Relaxed structures: CdZnTe2

In CdZnTe2, every Zn atom was replaced by Mg or Hg. Each began in the structure of CdZnTe2, and the atoms and the lattice relaxed within its symmetry.

CdZnTe2 (R3m), relaxed in PBEsol (VASP):
{"group": "R3m", "cell": {"a": 4.432, "c": 21.873}, "sites": [["Cd", "3a", 0, 0, 0.4984], ["Te", "3a", 0, 0, 0.3704], ["Te", "3a", 0, 0, 0.8806], ["Zn", "3a", 0, 0, 0.0007]]}

CdMgTe2 (R3m), relaxed in PBEsol (VASP):
{"group": "R3m", "cell": {"a": 4.578, "c": 22.343}, "sites": [["Cd", "3a", 0, 0, 0.4996], ["Mg", "3a", 0, 0, 0.0008], ["Te", "3a", 0, 0, 0.3737], ["Te", "3a", 0, 0, 0.8759]]}

CdHgTe2 (R3m), relaxed in PBEsol (VASP):
{"group": "R3m", "cell": {"a": 4.603, "c": 22.502}, "sites": [["Cd", "3a", 0, 0, 0.4997], ["Hg", "3a", 0, 0, 0], ["Te", "3a", 0, 0, 0.1254], ["Te", "3a", 0, 0, 0.6249]]}
